Crystal record: CuCdHfSnO6 (R3)

This crystal was built from MgCdSn2O6 (R3; itself made from CdSnO3 by substitution) by replacing Mg by Cu, then replacing 50% of the Sn by Hf in an ordered pattern.

VASP relaxed the cell in PBEsol, with PBE PAW potentials (O, Cu, Cd, Sn_d, Hf_pv), a 520 eV cutoff, Gaussian smearing of 0.1 eV. That geometry also served for all-electron PBE (FLEUR).

Computing times, on virtual CPUs of a shared server
Method | k-points | One run
PBEsol (VASP) | 7×7×7 | not given
PBE (FLEUR) | 7×7×7 | 48 min on 8 CPUs
r2SCAN+rVV10 (VASP) | 7×7×7 | not given
HSE06 (VASP) | 4×4×4 | not given
One run is the wall time to compute the 10-atom cell from scratch, at fixed geometry with those k-points, plus any analysis of its bands, orbitals and charges, which differs between methods.

A machine-learned potential finds that this structure, once disturbed, distorts and gains at least 27 meV per atom. The density of states is a broadened average over interpolated bands, and can be 20% or more from the value at the Fermi level itself. The spins were started parallel, and another order may lie lower. The k-mesh alone can make changes of about 3% in the density of states, so its trend here is hardly resolved. A review of the runs doubts the spin moment per atom and density of states from PBE (FLEUR), as a missing or small moment may come from starting with too little spin, or none.

Trigonal, R3 (No. 146, hexagonal axes), with a = 5.410 Å, c = 14.253 Å
O 9b (0.3083, 0.3124, 0.2432), 9b (0.3634, 0.0694, 0.0838)
Cu 3a (0, 0, 0.6438)
Cd 3a (0, 0, 0.3691)
Hf 3a (0, 0, 0.8549)
Sn 3a (0, 0, 0.1510)

Method | Formation energy (eV/atom) | Spin moment per atom (μB) | Volume per atom (Å³) | Density of states within 0.4 eV of E_F (states/eV per atom)
PBEsol | −1.844 | 0.10 | 12.04 | 0.26
PBE | n/a | 0.00 | n/a | 0.39

It has no band gap in PBEsol, and the states at the Fermi level are mainly Cu d and O p. The machine-learned potential SevenNet-0 has no result, as it relaxes the crystal to another structure.